Relaxed structures: LaCo2B2

A uniaxial stress strained LaCo2B2 along [001]. Positive strain is tensile. The atoms and the rest of the lattice relaxed, so that the only stress is the imposed one.

LaCo2B2 (I4/mmm), +1% uniaxial strain along [001], relaxed in PBEsol:
{"group": "I4/mmm", "cell": {"a": 3.55, "c": 10.235}, "sites": [["B", "4e", 0, 0, 0.3334], ["Co", "4d", 0, 0.5, 0.25], ["La", "2a", 0, 0, 0]]}

LaCo2B2 (I4/mmm), +1% uniaxial strain along [001], relaxed in r2SCAN:
{"group": "I4/mmm", "cell": {"a": 3.574, "c": 10.388}, "sites": [["B", "4e", 0, 0, 0.3301], ["Co", "4d", 0, 0.5, 0.25], ["La", "2a", 0, 0, 0]]}

LaCo2B2 (I4/mmm), +2% uniaxial strain along [001], relaxed in PBEsol:
{"group": "I4/mmm", "cell": {"a": 3.543, "c": 10.337}, "sites": [["B", "4e", 0, 0, 0.333], ["Co", "4d", 0, 0.5, 0.25], ["La", "2a", 0, 0, 0]]}

LaCo2B2 (I4/mmm), +2% uniaxial strain along [001], relaxed in r2SCAN:
{"group": "I4/mmm", "cell": {"a": 3.567, "c": 10.491}, "sites": [["B", "4e", 0, 0, 0.3298], ["Co", "4d", 0, 0.5, 0.25], ["La", "2a", 0, 0, 0]]}

LaCo2B2 (I4/mmm), +3% uniaxial strain along [001], relaxed in PBEsol:
{"group": "I4/mmm", "cell": {"a": 3.535, "c": 10.438}, "sites": [["B", "4e", 0, 0, 0.3327], ["Co", "4d", 0, 0.5, 0.25], ["La", "2a", 0, 0, 0]]}

LaCo2B2 (I4/mmm), +3% uniaxial strain along [001], other dimensions held, relaxed in PBEsol:
{"group": "I4/mmm", "cell": {"a": 3.557, "c": 10.438}, "sites": [["B", "4e", 0, 0, 0.3318], ["Co", "4d", 0, 0.5, 0.25], ["La", "2a", 0, 0, 0]]}
